Relaxed structures: Ba4Sr3MgSi4

In Ba4Sr3MgSi4, every Si atom was replaced by Ge or Sn. Each began in the structure of Ba4Sr3MgSi4, and the atoms and the lattice relaxed within its symmetry.

Ba4Sr3MgSi4 (Pm), relaxed in HSE06 (VASP):
{"group": "Pm", "cell": {"a": 8.472, "b": 5.093, "c": 9.478, "beta": 91.67}, "sites": [["Ba", "1a", 0.4911, 0, 0.6966], ["Ba", "1a", 0.9566, 0, 0.8171], ["Ba", "1b", 0.0208, 0.5, 0.1544], ["Ba", "1b", 0.5121, 0.5, 0.3241], ["Mg", "1b", 0.6293, 0.5, 0.9407], ["Si", "1a", 0.2338, 0, 0.39], ["Si", "1a", 0.7306, 0, 0.088], ["Si", "1b", 0.2909, 0.5, 0.8962], ["Si", "1b", 0.7675, 0.5, 0.6218], ["Sr", "1a", 0.3609, 0, 0.0731], ["Sr", "1a", 0.853, 0, 0.419], ["Sr", "1b", 0.1534, 0.5, 0.5791]]}

Ba4Sr3MgGe4 (Pm), relaxed in PBEsol (VASP):
{"group": "Pm", "cell": {"a": 8.366, "b": 5.053, "c": 9.394, "beta": 91.49}, "sites": [["Ba", "1a", 0.488, 0, 0.6968], ["Ba", "1a", 0.9567, 0, 0.8168], ["Ba", "1b", 0.021, 0.5, 0.1531], ["Ba", "1b", 0.5146, 0.5, 0.3248], ["Ge", "1a", 0.2349, 0, 0.3895], ["Ge", "1a", 0.7328, 0, 0.0899], ["Ge", "1b", 0.2886, 0.5, 0.8941], ["Ge", "1b", 0.7647, 0.5, 0.6249], ["Mg", "1b", 0.6332, 0.5, 0.9385], ["Sr", "1a", 0.361, 0, 0.0742], ["Sr", "1a", 0.852, 0, 0.419], ["Sr", "1b", 0.1525, 0.5, 0.5783]]}

Ba4Sr3MgGe4 (Pm), relaxed in r2SCAN (VASP):
{"group": "Pm", "cell": {"a": 8.508, "b": 5.117, "c": 9.51, "beta": 91.68}, "sites": [["Ba", "1a", 0.4907, 0, 0.6961], ["Ba", "1a", 0.9564, 0, 0.8164], ["Ba", "1b", 0.0208, 0.5, 0.1539], ["Ba", "1b", 0.5122, 0.5, 0.3253], ["Ge", "1a", 0.2338, 0, 0.3911], ["Ge", "1a", 0.7313, 0, 0.0884], ["Ge", "1b", 0.2901, 0.5, 0.8963], ["Ge", "1b", 0.7676, 0.5, 0.6199], ["Mg", "1b", 0.629, 0.5, 0.9411], ["Sr", "1a", 0.3614, 0, 0.0743], ["Sr", "1a", 0.8537, 0, 0.4176], ["Sr", "1b", 0.153, 0.5, 0.5797]]}

Ba4Sr3MgSn4 (Pm), relaxed in PBEsol (VASP):
{"group": "Pm", "cell": {"a": 8.674, "b": 5.285, "c": 9.837, "beta": 91.49}, "sites": [["Ba", "1a", 0.4897, 0, 0.701], ["Ba", "1a", 0.9668, 0, 0.8153], ["Ba", "1b", 0.019, 0.5, 0.1624], ["Ba", "1b", 0.5155, 0.5, 0.3165], ["Mg", "1b", 0.6353, 0.5, 0.9367], ["Sn", "1a", 0.2361, 0, 0.3883], ["Sn", "1a", 0.7345, 0, 0.0907], ["Sn", "1b", 0.2826, 0.5, 0.8924], ["Sn", "1b", 0.7622, 0.5, 0.626], ["Sr", "1a", 0.357, 0, 0.0727], ["Sr", "1a", 0.847, 0, 0.4242], ["Sr", "1b", 0.1541, 0.5, 0.5737]]}

Ba4Sr3MgSn4 (Pm), relaxed in r2SCAN (VASP):
{"group": "Pm", "cell": {"a": 8.852, "b": 5.351, "c": 9.961, "beta": 91.49}, "sites": [["Ba", "1a", 0.4911, 0, 0.6993], ["Ba", "1a", 0.9661, 0, 0.8165], ["Ba", "1b", 0.0191, 0.5, 0.162], ["Ba", "1b", 0.5141, 0.5, 0.3172], ["Mg", "1b", 0.6322, 0.5, 0.9374], ["Sn", "1a", 0.2344, 0, 0.3888], ["Sn", "1a", 0.7325, 0, 0.0907], ["Sn", "1b", 0.2842, 0.5, 0.8936], ["Sn", "1b", 0.7647, 0.5, 0.6233], ["Sr", "1a", 0.3584, 0, 0.0725], ["Sr", "1a", 0.8494, 0, 0.4238], ["Sr", "1b", 0.1537, 0.5, 0.5749]]}

Ba4Sr3MgGe4 (Pm), held on the lattice of Ba4Sr3MgSi4, relaxed in HSE06 (VASP):
{"group": "Pm", "cell": {"a": 8.471, "b": 5.092, "c": 9.48, "beta": 91.68}, "sites": [["Ba", "1a", 0.491, 0, 0.6966], ["Ba", "1a", 0.9578, 0, 0.8171], ["Ba", "1b", 0.0202, 0.5, 0.1553], ["Ba", "1b", 0.5123, 0.5, 0.3233], ["Ge", "1a", 0.2341, 0, 0.3897], ["Ge", "1a", 0.7318, 0, 0.0892], ["Ge", "1b", 0.2889, 0.5, 0.8957], ["Ge", "1b", 0.7665, 0.5, 0.622], ["Mg", "1b", 0.6304, 0.5, 0.94], ["Sr", "1a", 0.3607, 0, 0.0731], ["Sr", "1a", 0.8524, 0, 0.4194], ["Sr", "1b", 0.154, 0.5, 0.5788]]}

Ba4Sr3MgGe4 (Pm), held on the lattice of Ba4Sr3MgSi4, relaxed in PBEsol (VASP):
{"group": "Pm", "cell": {"a": 8.334, "b": 5.026, "c": 9.334, "beta": 91.47}, "sites": [["Ba", "1a", 0.4877, 0, 0.6964], ["Ba", "1a", 0.9575, 0, 0.8171], ["Ba", "1b", 0.021, 0.5, 0.1537], ["Ba", "1b", 0.516, 0.5, 0.3237], ["Ge", "1a", 0.2344, 0, 0.3893], ["Ge", "1a", 0.7321, 0, 0.0902], ["Ge", "1b", 0.2884, 0.5, 0.8939], ["Ge", "1b", 0.7644, 0.5, 0.6257], ["Mg", "1b", 0.634, 0.5, 0.9377], ["Sr", "1a", 0.3604, 0, 0.0746], ["Sr", "1a", 0.8516, 0, 0.4192], ["Sr", "1b", 0.1525, 0.5, 0.5784]]}

Ba4Sr3MgGe4 (Pm), held on the lattice of Ba4Sr3MgSi4, relaxed in r2SCAN (VASP):
{"group": "Pm", "cell": {"a": 8.486, "b": 5.1, "c": 9.464, "beta": 91.66}, "sites": [["Ba", "1a", 0.4902, 0, 0.696], ["Ba", "1a", 0.957, 0, 0.8165], ["Ba", "1b", 0.0209, 0.5, 0.1542], ["Ba", "1b", 0.5128, 0.5, 0.3246], ["Ge", "1a", 0.2333, 0, 0.391], ["Ge", "1a", 0.731, 0, 0.0884], ["Ge", "1b", 0.2902, 0.5, 0.8963], ["Ge", "1b", 0.7672, 0.5, 0.6206], ["Mg", "1b", 0.6299, 0.5, 0.94], ["Sr", "1a", 0.3612, 0, 0.0745], ["Sr", "1a", 0.8533, 0, 0.4178], ["Sr", "1b", 0.153, 0.5, 0.5799]]}
